Crystal record: RuIrCu4Al6 (P2/m)

RuIrCu4Al6 was modelled from RuCoCu4Al6 (Pm; itself made from Al2Cu by substitution) by replacing Co by Ir.

We optimised the atoms and lattice with plane-wave PBEsol in VASP, keeping the symmetry. For comparison we relaxed it with the machine-learned potential SevenNet-0.

Computing times, on virtual CPUs of a shared server
Method | k-points | One run
PBEsol (VASP) | 5×7×7 | 2.9 min on 4 CPUs
SevenNet-0 | n/a | under 1 s on 1 CPU
One run is the wall time to compute the 12-atom cell from scratch, at fixed geometry with those k-points, plus any analysis of its bands, orbitals and charges, which differs between methods.

A machine-learned potential finds that this structure, once disturbed, distorts and gains at least 81 meV per atom. The density of states is a broadened average over interpolated bands, and can be 20% or more from the value at the Fermi level itself.

Method | Formation energy (eV/atom) | Volume per atom (Å³) | Density of states within 0.4 eV of E_F (states/eV per atom)
PBEsol | −0.273 | 14.00 | 0.36
SevenNet-0 | −0.359 | 14.25 | n/a

It has no band gap in PBEsol.

At 0 K, SevenNet-0 finds it unstable, with imaginary vibration at the zone centre (down to 72i cm⁻¹).

data_RuIrCu4Al6
_symmetry_space_group_name_H-M 'P2/m'
_symmetry_Int_Tables_number 10
_cell_length_a 4.978
_cell_length_b 4.695
_cell_length_c 7.187
_cell_angle_alpha 90
_cell_angle_beta 90.02
_cell_angle_gamma 90
loop_
_atom_site_label
_atom_site_fract_x
_atom_site_fract_y
_atom_site_fract_z
Al1 0.6797 0 0.1465
Al2 0 0.5 0
Al3 0.3128 0.5 0.6378
Al4 0 0 0.5
Ir1 0.5 0.5 0
Cu1 0.2104 0.2504 0.2511
Ru1 0.5 0 0.5